Relaxed structures: SmCuO2

Films of SmCuO2 with (11-20) faces were cut to different thicknesses. Each has the bulk's composition, and bare surfaces. The in-plane lattice was held at the bulk's, and all atoms relaxed.

SmCuO2 (R-3m), spin-polarized, relaxed in N12 (VASP):
{"group": "R-3m", "cell": {"a": 3.669, "c": 16.848}, "sites": [["Cu", "3b", 0, 0, 0.5], ["O", "6c", 0, 0, 0.3933], ["Sm", "3a", 0, 0, 0]]}

SmCuO2 (R-3m), spin-polarized, relaxed in r2SCAN (VASP):
{"group": "R-3m", "cell": {"a": 3.686, "c": 16.824}, "sites": [["Cu", "3b", 0, 0, 0.5], ["O", "6c", 0, 0, 0.393], ["Sm", "3a", 0, 0, 0]]}

The (11-20) surface of SmCuO2 (R-3m), 3.6 Å film, spin-polarized, relaxed in PBEsol (VASP):
8
Lattice="5.985 0 0 -2.2117 5.9008 0 0 0 14.8192" pbc="T T F"
Cu 2.992 0 6.624
O 4.579 0.776 6.551
O -0.805 5.125 6.551
Sm -1.106 2.95 6.785
Sm 0 0 8.034
Cu 1.887 2.95 8.195
O 0.3 2.175 8.268
O 3.473 3.726 8.268

The (11-20) surface of SmCuO2 (R-3m), 3.6 Å film, spin-polarized, relaxed in N12 (VASP):
8
Lattice="6.002 -0.0122 0 -2.23 5.9497 0 0 0 14.8192" pbc="T T F"
O 4.578 0.797 6.548
O -0.806 5.141 6.548
Cu 3.001 -0.006 6.555
Sm -1.115 2.975 6.803
Sm 0 0 8.016
O 0.309 2.166 8.271
Cu 1.886 2.969 8.264
O 3.463 3.772 8.271

The (11-20) surface of SmCuO2 (R-3m), 3.6 Å film, spin-polarized, relaxed in r2SCAN (VASP):
8
Lattice="5.9982 -0.0247 0 -2.2409 5.9787 0 0 0 14.8192" pbc="T T F"
O 4.589 0.781 6.525
O -0.831 5.173 6.525
Cu 2.999 -0.012 6.552
Sm -1.12 2.989 6.823
Sm 0 0 7.997
O 0.289 2.183 8.294
Cu 1.879 2.977 8.267
O 3.468 3.771 8.294
